Relaxed structures: NaYZnN2

Films of NaYZnN2 with (100) faces were cut to different thicknesses. Each has the bulk's composition, and bare surfaces. Indices refer to the conventional cell of the ordered crystal (I4mm). The in-plane lattice was held at the bulk's, and all atoms relaxed.

The (100) surface of NaYZnN2 (I4mm), 3.5 Å film, relaxed in PBE (VASP):
10
Lattice="12.4436 0 0 0 3.5296 0 0 0 14.7649" pbc="T T F"
Na 9.701 1.765 5.832
Y 2.924 1.765 6.292
N 1.756 0 6.663
Zn 12.371 0 6.758
N 10.578 0 6.926
N 4.357 1.765 7.839
Zn 6.149 1.765 8.007
N 7.978 1.765 8.102
Y 9.146 0 8.473
Na 3.479 0 8.933

The (100) surface of NaYZnN2 (I4mm), 5.3 Å film, relaxed in PBE (VASP):
15
Lattice="12.4436 0 0 0 3.5296 0 0 0 16.5297" pbc="T T F"
Zn 6.13 1.765 6.348
N 4.297 1.765 6.444
Na 10.278 1.765 6.54
Y 2.331 1.765 6.619
N 7.906 1.765 6.771
N 1.88 0 8.265
Na 4.554 0 8.265
Y 8.265 0 8.265
N 10.582 0 8.265
Zn 12.384 0 8.265
N 7.906 1.765 9.758
Y 2.331 1.765 9.91
Na 10.278 1.765 9.99
N 4.297 1.765 10.086
Zn 6.13 1.765 10.181

The (100) surface of NaYZnN2 (I4mm), 7.1 Å film, relaxed in PBE (VASP):
20
Lattice="12.4436 0 0 0 3.5296 0 0 0 18.2946" pbc="T T F"
N 4.342 1.765 6.432
Y 2.33 1.765 6.451
Zn 6.152 1.765 6.549
Na 10.147 1.765 6.461
N 7.86 1.765 7.16
N 1.814 0 7.793
Zn 12.368 0 7.896
N 10.572 0 8.064
Na 4.467 0 8.297
Y 8.387 0 8.377
Y 2.165 1.765 9.918
Na 10.689 1.765 9.997
N 4.351 1.765 10.231
Zn 6.147 1.765 10.398
N 8.036 1.765 10.502
N 1.639 0 11.135
Zn 12.374 0 11.745
Na 3.925 0 11.834
Y 8.551 0 11.844
N 10.564 0 11.863
